Computed properties of LaLu2Zn (P4mm)

This crystal was built from LaSc2Zn (P4mm) by replacing Sc by Lu.

Structure relaxed by PBEsol in a DFT program. Relaxed separately: the hybrid HSE06.

Computing times, on virtual CPUs of a shared AMD EPYC server
Method | k-points | One run
PBEsol | 12×12×5 | 43 s on 1 CPU
r2SCAN | 12×12×5 | 68 s on 1 CPU
HSE06 | 10×10×4 | 58 s on 6 CPUs
HSE03+SOC | 10×10×4 | 2.7 min on 16 CPUs
One run is the wall time to compute the 4-atom cell from scratch, at fixed geometry with those k-points, plus any analysis of its bands, orbitals and charges, which differs between methods.

The plasma energy is the unscreened one, from the bands' slopes on the Fermi surface, which was sampled on a fine grid of its own, and not on the k-mesh. It is not the plasmon's energy, which is shifted by transitions between bands. Among metals that have been measured, Drude fits to optical data mostly come within 10% of such values for simple and noble metals. They are up to about 40% lower for transition metals and their compounds, and lower still for strongly correlated ones. The mean over directions is a root mean square. The resistivity is only the part that phonons cause in a perfect, ordered crystal, by the Boltzmann equation with harmonic phonons and no thermal expansion. In tests, half of 74 compounds measured 1.1 to 2 times r2SCAN's value, or 1.2 to 2.1 times PBEsol's, in part from their defects. A quarter measured more, carbides often several times as much, and a few about a third less than was computed. With a mean free path under about 3 nm a real metal's resistivity begins to saturate. That is left out, and may be why PBEsol puts titanium's and vanadium's about 25% high. Vanadium's is 60% high in r2SCAN, which makes its coupling too strong. The mean over directions is the inverse of the mean conductivity, and is near a polycrystal's value. HSE06 tends to make a metal's bands too wide and its moments too large, so a GGA is often nearer to measurement.

The crystal is tetragonal (P4mm). Its primitive cell in extended XYZ format, in Å:
4
Lattice="3.4931 0 0 0 3.4931 0 0 0 8.5472" pbc="T T T"
Lu 0 0 3.682
Lu 1.747 1.747 5.994
Zn 1.747 1.747 2.085
La 0 0 0.044

Property | PBEsol | HSE06
Formation energy (eV/atom) | −0.110 | −0.135
Volume per atom (Å³) | 26.07 | 28.66
Resistivity from phonons at 300 K (mean over directions), in μΩ cm | 57.7 | n/a
Drude plasma energy (mean over directions), in eV | 3.36 | n/a

It has no band gap in PBEsol, and the states at the Fermi level are mainly Lu d and La d. It has none in HSE06 or HSE03+SOC either. r2SCAN in a DFT program disagrees on the resistivity from phonons at 300 K (mean over directions), giving 76.4 μΩ cm.

At 0 K, PBEsol finds no imaginary vibration in a supercell of 128 atoms.